Relaxed structures: Pb3Zn2SeSTe3

In Pb3Zn2SeSTe3, every Pb atom was replaced by Cd or Sn. Each began in the structure of Pb3Zn2SeSTe3, and the atoms and the lattice relaxed within its symmetry.

Pb3Zn2SeSTe3 (Cm), relaxed in HSE06:
{"group": "Cm", "cell": {"a": 17.193, "b": 4.191, "c": 11.312, "beta": 126.94}, "sites": [["Pb", "2a", 0.0903, 0.5, 0.8795], ["Pb", "2a", 0.2328, 0, 0.302], ["Pb", "2a", 0.2872, 0.5, 0.7232], ["S", "2a", 0.0727, 0.5, 0.3944], ["Se", "2a", 0.4764, 0.5, 0.0197], ["Te", "2a", 0.1285, 0, 0.732], ["Te", "2a", 0.3252, 0.5, 0.2348], ["Te", "2a", 0.3709, 0, 0.634], ["Zn", "2a", 0.0199, 0, 0.4332], ["Zn", "2a", 0.496, 0, 0.1472]]}

Pb3Zn2SeSTe3 (Cm), relaxed in r2SCAN+rVV10:
{"group": "Cm", "cell": {"a": 16.693, "b": 4.168, "c": 10.963, "beta": 125.77}, "sites": [["Pb", "2a", 0.2171, 0, 0.2824], ["Pb", "2a", 0.2704, 0.5, 0.7057], ["Pb", "2a", 0.4103, 0, 0.1078], ["S", "2a", 0.4229, 0, 0.6025], ["Se", "2a", 0.0266, 0, 0.9828], ["Te", "2a", 0.128, 0.5, 0.3722], ["Te", "2a", 0.1713, 0, 0.7728], ["Te", "2a", 0.3684, 0.5, 0.259], ["Zn", "2a", 0.008, 0.5, 0.8546], ["Zn", "2a", 0.4769, 0.5, 0.5601]]}

Cd3Zn2SeSTe3 (Cm), relaxed in PBEsol:
{"group": "Cm", "cell": {"a": 14.249, "b": 4.287, "c": 10.631, "beta": 119.86}, "sites": [["Cd", "2a", 0.0505, 0, 0.836], ["Cd", "2a", 0.2354, 0, 0.6142], ["Cd", "2a", 0.3763, 0.5, 0.0674], ["S", "2a", 0.3465, 0.5, 0.2859], ["Se", "2a", 0.0725, 0, 0.0966], ["Te", "2a", 0.1233, 0.5, 0.4372], ["Te", "2a", 0.263, 0, 0.8917], ["Te", "2a", 0.4433, 0, 0.6549], ["Zn", "2a", 0.1635, 0.5, 0.2188], ["Zn", "2a", 0.4258, 0, 0.3973]]}

Cd3Zn2SeSTe3 (Cm), relaxed in r2SCAN:
{"group": "Cm", "cell": {"a": 14.373, "b": 4.324, "c": 10.736, "beta": 119.9}, "sites": [["Cd", "2a", 0.0509, 0, 0.8359], ["Cd", "2a", 0.235, 0, 0.6139], ["Cd", "2a", 0.3771, 0.5, 0.0682], ["S", "2a", 0.3458, 0.5, 0.2859], ["Se", "2a", 0.073, 0, 0.0963], ["Te", "2a", 0.1225, 0.5, 0.4367], ["Te", "2a", 0.2637, 0, 0.892], ["Te", "2a", 0.4432, 0, 0.6546], ["Zn", "2a", 0.1633, 0.5, 0.2189], ["Zn", "2a", 0.4254, 0, 0.3977]]}

Cd3Zn2SeSTe3 (Cm), relaxed in r2SCAN+rVV10:
{"group": "Cm", "cell": {"a": 14.294, "b": 4.298, "c": 10.683, "beta": 119.95}, "sites": [["Cd", "2a", 0.0508, 0, 0.8357], ["Cd", "2a", 0.2346, 0, 0.6142], ["Cd", "2a", 0.3779, 0.5, 0.0694], ["S", "2a", 0.3459, 0.5, 0.2862], ["Se", "2a", 0.0734, 0, 0.0963], ["Te", "2a", 0.1221, 0.5, 0.436], ["Te", "2a", 0.2641, 0, 0.8924], ["Te", "2a", 0.4429, 0, 0.6541], ["Zn", "2a", 0.1632, 0.5, 0.2186], ["Zn", "2a", 0.4249, 0, 0.3971]]}

Sn3Zn2SeSTe3 (Cm), relaxed in PBEsol:
{"group": "Cm", "cell": {"a": 16.173, "b": 4.11, "c": 10.572, "beta": 125.19}, "sites": [["S", "2a", 0.4215, 0, 0.6048], ["Se", "2a", 0.0345, 0, 0.999], ["Sn", "2a", 0.2192, 0, 0.2894], ["Sn", "2a", 0.2742, 0.5, 0.7094], ["Sn", "2a", 0.4084, 0, 0.0996], ["Te", "2a", 0.127, 0.5, 0.3742], ["Te", "2a", 0.1709, 0, 0.7673], ["Te", "2a", 0.3575, 0.5, 0.2404], ["Zn", "2a", 0.0159, 0.5, 0.8651], ["Zn", "2a", 0.471, 0.5, 0.5508]]}

Sn3Zn2SeSTe3 (Cm), relaxed in r2SCAN:
{"group": "Cm", "cell": {"a": 17.255, "b": 4.115, "c": 10.944, "beta": 126.62}, "sites": [["S", "2a", 0.4272, 0, 0.607], ["Se", "2a", 0.037, 0, 0.9942], ["Sn", "2a", 0.2114, 0, 0.2811], ["Sn", "2a", 0.2627, 0.5, 0.7051], ["Sn", "2a", 0.4123, 0, 0.1157], ["Te", "2a", 0.1284, 0.5, 0.3692], ["Te", "2a", 0.1672, 0, 0.7582], ["Te", "2a", 0.3668, 0.5, 0.2508], ["Zn", "2a", 0.0132, 0.5, 0.8612], ["Zn", "2a", 0.4738, 0.5, 0.5575]]}

Sn3Zn2SeSTe3 (Cm), relaxed in r2SCAN+rVV10:
{"group": "Cm", "cell": {"a": 16.674, "b": 4.11, "c": 10.713, "beta": 125.76}, "sites": [["S", "2a", 0.4237, 0, 0.6063], ["Se", "2a", 0.0385, 0, 0.9972], ["Sn", "2a", 0.2158, 0, 0.2861], ["Sn", "2a", 0.2675, 0.5, 0.7081], ["Sn", "2a", 0.4103, 0, 0.1069], ["Te", "2a", 0.1276, 0.5, 0.3724], ["Te", "2a", 0.1677, 0, 0.7625], ["Te", "2a", 0.3608, 0.5, 0.2432], ["Zn", "2a", 0.0169, 0.5, 0.8642], ["Zn", "2a", 0.471, 0.5, 0.553]]}

Sn3Zn2SeSTe3 (Cm), held on the lattice of Pb3Zn2SeSTe3, relaxed in HSE06:
{"group": "Cm", "cell": {"a": 17.192, "b": 4.191, "c": 11.312, "beta": 126.92}, "sites": [["S", "2a", 0.4314, 0, 0.614], ["Se", "2a", 0.0333, 0, 0.991], ["Sn", "2a", 0.2068, 0, 0.2749], ["Sn", "2a", 0.2636, 0.5, 0.6907], ["Sn", "2a", 0.4099, 0, 0.1294], ["Te", "2a", 0.1267, 0.5, 0.3627], ["Te", "2a", 0.1724, 0, 0.7469], ["Te", "2a", 0.3683, 0.5, 0.2637], ["Zn", "2a", 0.0113, 0.5, 0.8616], ["Zn", "2a", 0.4765, 0.5, 0.565]]}

Sn3Zn2SeSTe3 (Cm), held on the lattice of Pb3Zn2SeSTe3, relaxed in PBEsol:
{"group": "Cm", "cell": {"a": 16.519, "b": 4.152, "c": 10.92, "beta": 125.71}, "sites": [["S", "2a", 0.4238, 0, 0.6062], ["Se", "2a", 0.0299, 0, 0.9932], ["Sn", "2a", 0.2157, 0, 0.2809], ["Sn", "2a", 0.2705, 0.5, 0.7002], ["Sn", "2a", 0.4111, 0, 0.1144], ["Te", "2a", 0.1294, 0.5, 0.3692], ["Te", "2a", 0.1734, 0, 0.7613], ["Te", "2a", 0.3654, 0.5, 0.2555], ["Zn", "2a", 0.0061, 0.5, 0.8592], ["Zn", "2a", 0.4748, 0.5, 0.5598]]}

Sn3Zn2SeSTe3 (Cm), held on the lattice of Pb3Zn2SeSTe3, relaxed in r2SCAN:
{"group": "Cm", "cell": {"a": 17.13, "b": 4.183, "c": 11.201, "beta": 126.73}, "sites": [["S", "2a", 0.0706, 0.5, 0.3883], ["Se", "2a", 0.4642, 0.5, 0.0101], ["Sn", "2a", 0.089, 0.5, 0.8742], ["Sn", "2a", 0.2367, 0, 0.3038], ["Sn", "2a", 0.2911, 0.5, 0.7232], ["Te", "2a", 0.1325, 0, 0.7399], ["Te", "2a", 0.3306, 0.5, 0.2493], ["Te", "2a", 0.3722, 0, 0.6344], ["Zn", "2a", 0.0256, 0, 0.4377], ["Zn", "2a", 0.4875, 0, 0.1392]]}

Sn3Zn2SeSTe3 (Cm), held on the lattice of Pb3Zn2SeSTe3, relaxed in r2SCAN+rVV10:
{"group": "Cm", "cell": {"a": 16.691, "b": 4.168, "c": 10.961, "beta": 125.77}, "sites": [["S", "2a", 0.4251, 0, 0.6092], ["Se", "2a", 0.037, 0, 0.993], ["Sn", "2a", 0.2129, 0, 0.2807], ["Sn", "2a", 0.2664, 0.5, 0.7004], ["Sn", "2a", 0.4112, 0, 0.1174], ["Te", "2a", 0.1279, 0.5, 0.3693], ["Te", "2a", 0.1691, 0, 0.7565], ["Te", "2a", 0.3643, 0.5, 0.2533], ["Zn", "2a", 0.0139, 0.5, 0.8621], ["Zn", "2a", 0.4721, 0.5, 0.5582]]}
